Relaxed structures: HfWO5

One point defect at a time was put into HfWO5: O vacancy (site 4 of 4); W vacancy; O interstitial. The perfect cell has 28 atoms. Its lattice was held, and the atoms relaxed.

A neutral O vacancy (site 4 of 4) in HfWO5 (Pmma), 28-atom cell, spin-polarized, relaxed in PBE (VASP):
27
Lattice="-3.8503 0 -6.2872 3.8503 0 -6.2872 0 -7.4435 0" pbc="T T T"
W 0 -5.614 -12.491
W 0 -1.829 -12.491
O 0 0 -11.995
O 0 -5.035 -10.732
O 0 -2.408 -10.732
Hf 0 0 -9.534
Hf 0 -3.722 -9.062
O -1.966 -3.722 -8.752
O 1.966 -3.722 -8.752
O 0 -5.915 -8.189
O 0 -1.528 -8.189
O 0 -3.722 -6.808
W 0 -5.579 -6.261
O -1.94 -5.543 -6.266
O 1.94 -5.543 -6.266
O -1.94 -1.9 -6.266
W 0 -1.864 -6.261
O 1.94 -1.9 -6.266
O 0 0 -5.851
O 0 -5.191 -4.418
O 0 -2.252 -4.418
O -1.92 0 -3.67
O 1.92 0 -3.67
Hf 0 0 -3.222
Hf 0 -3.722 -2.988
O 0 -5.897 -1.824
O 0 -1.547 -1.824

A neutral W vacancy in HfWO5 (Pmma), 28-atom cell, spin-polarized, relaxed in PBE (VASP):
{"group": "C2/m", "cell": {"a": 12.574, "b": 7.701, "c": 7.443, "beta": 90.0}, "sites": [["Hf", "4i", 0.2125, 0, 0.2439], ["Hf", "4i", 0.2262, 0.5, 0.2836], ["O", "4g", 0, 0.2572, 0], ["O", "4h", 0, 0.2522, 0.5], ["O", "4i", 0.0419, 0, 0.2578], ["O", "4i", 0.0518, 0.5, 0.254], ["O", "4i", 0.1421, 0.5, 0.9202], ["O", "4i", 0.1492, 0.5, 0.5565], ["O", "4i", 0.1541, 0, 0.5346], ["O", "4i", 0.1755, 0, 0.9542], ["O", "8j", 0.2225, 0.2547, 0.2152], ["W", "2b", 0, 0.5, 0], ["W", "2c", 0, 0, 0.5], ["W", "2d", 0, 0.5, 0.5]]}

A neutral O interstitial in HfWO5 (Pmma), 28-atom cell, spin-polarized, relaxed in PBE (VASP):
{"group": "Amm2", "cell": {"a": 7.443, "b": 7.701, "c": 12.574}, "sites": [["Hf", "4d", 0, 0.2486, 0.5128], ["Hf", "4e", 0.5, 0.2443, 0.4782], ["O", "2a", 0, 0, 0.0455], ["O", "2a", 0, 0, 0.548], ["O", "2b", 0.5, 0, 0.0427], ["O", "2b", 0.5, 0, 0.4582], ["O", "2b", 0.5, 0, 0.9239], ["O", "4c", 0.2463, 0, 0.7586], ["O", "4c", 0.249, 0, 0.2473], ["O", "4d", 0, 0.2495, 0.2132], ["O", "4e", 0.5, 0.2449, 0.2934], ["O", "8f", 0.2062, 0.2467, 0.4037], ["O", "8f", 0.3086, 0.2332, 0.6062], ["W", "8f", 0.2503, 0.2494, 0.749]]}
